PdCu4Sb (F-43m)

The starting structure is a calculated one from the Alexandria database (agm001174013).

Structure relaxed by r2SCAN in our DFT code. Relaxed separately: the hybrid HSE06 (our DFT code), PBEsol (our DFT code) and the machine-learned potential MACE-MPA-0.

Computing times, on virtual CPUs of a shared AMD EPYC server
Method | k-points | One run
r2SCAN (our DFT code) | 9×9×9 | 34 s on 1 CPU
r2SCAN (VASP) | 9×9×9 | not given
PBEsol (our DFT code) | 9×9×9 | 21 s on 1 CPU
OFR2 (VASP) | 9×9×9 | not given
r2SCAN+rVV10 (VASP) | 9×9×9 | not given
HSE06 (our DFT code) | 7×7×7 | 43 s on 4 CPUs
MACE-MPA-0 | n/a | under 1 s on 1 CPU
One run is the wall time to compute the 6-atom cell from scratch, at fixed geometry with those k-points, plus any analysis of its bands, orbitals and charges, which differs between methods.

HSE06 tends to make a metal's bands too wide and its moments too large, so a GGA is often nearer to measurement. The density of states is a broadened average over interpolated bands, and can be 20% or more from the value at the Fermi level itself. The k-mesh alone can make changes of about 3% in the density of states, so its trend here is hardly resolved.

data_PdCu4Sb
_symmetry_space_group_name_H-M 'F-43m'
_symmetry_Int_Tables_number 216
_cell_length_a 6.916
_cell_length_b 6.916
_cell_length_c 6.916
_cell_angle_alpha 90
_cell_angle_beta 90
_cell_angle_gamma 90
loop_
_atom_site_label
_atom_site_fract_x
_atom_site_fract_y
_atom_site_fract_z
Cu1 0.1255 0.1255 0.6255
Pd1 0 0 0
Sb1 0.25 0.25 0.25

Formation energy (eV/atom): r2SCAN gives −0.014, HSE06 gives −0.103, PBEsol gives −0.038, MACE-MPA-0 gives −0.039
Volume per atom (Å³): r2SCAN gives 13.79, HSE06 gives 14.10, PBEsol gives 13.57, MACE-MPA-0 gives 14.25
Bulk modulus (GPa): HSE06 gives 120, PBEsol gives 146, MACE-MPA-0 gives 110
Density of states at E_F (states/eV per atom): r2SCAN gives 0.38, HSE06 gives 0.35, PBEsol gives 0.40
Shear modulus (GPa): MACE-MPA-0 gives 32
Debye temperature from elasticity (K): MACE-MPA-0 gives 257
Highest phonon at Γ (cm⁻¹): r2SCAN gives 326, HSE06 gives 311, PBEsol gives 335, MACE-MPA-0 gives 284

It has no band gap in r2SCAN. It has none in HSE06 either.

At 0 K, r2SCAN finds no imaginary vibration at the zone centre.